Fe2Co4SbSi (R-3m)

This crystal was built from Fe2Co4GeSi (R-3m; itself made from VCo2Si by substitution) by replacing Ge by Sb.

Structure relaxed by PBE in the program VASP. Relaxed separately: the machine-learned potential MACE-MPA-0.

Computing times, on virtual CPUs of a shared server
Method | k-points | One run
PBE (VASP) | 11×11×11 | 3.5 min on 8 CPUs
MACE-MPA-0 | n/a | under 1 s on 1 CPU
One run is the wall time to compute the 8-atom cell from scratch, at fixed geometry with those k-points, plus any analysis of its bands, orbitals and charges, which differs between methods.

The density of states is a broadened average over interpolated bands, and can be 20% or more from the value at the Fermi level itself. The spins were started parallel, and another order may lie lower.

The crystal is trigonal (R-3m). Its primitive cell in extended XYZ format, in Å:
8
Lattice="-4.0429 0 0 2.0214 -3.5012 0 2.0214 1.1671 6.9195" pbc="T T T"
Si 0 0 0
Fe 0 0 5.256
Fe 0 -2.334 1.664
Co -2.021 -1.167 0.749
Co 2.021 -1.167 6.171
Co 0 -2.334 4.637
Co 0 0 2.283
Sb 2.021 -1.167 3.46

Property | PBE | MACE-MPA-0
Formation energy (eV/atom) | −0.151 | −0.147
Spin moment per atom (μB) | 1.20 | n/a
Volume per atom (Å³) | 12.24 | 12.13
Bulk modulus (GPa) | n/a | 202
Density of states at E_F (states/eV per atom) | 0.61 | n/a

It has no band gap in PBE, and the states at the Fermi level are mainly Co d and Fe d.

At 0 K, MACE-MPA-0 finds no imaginary vibration in a supercell of 32 atoms.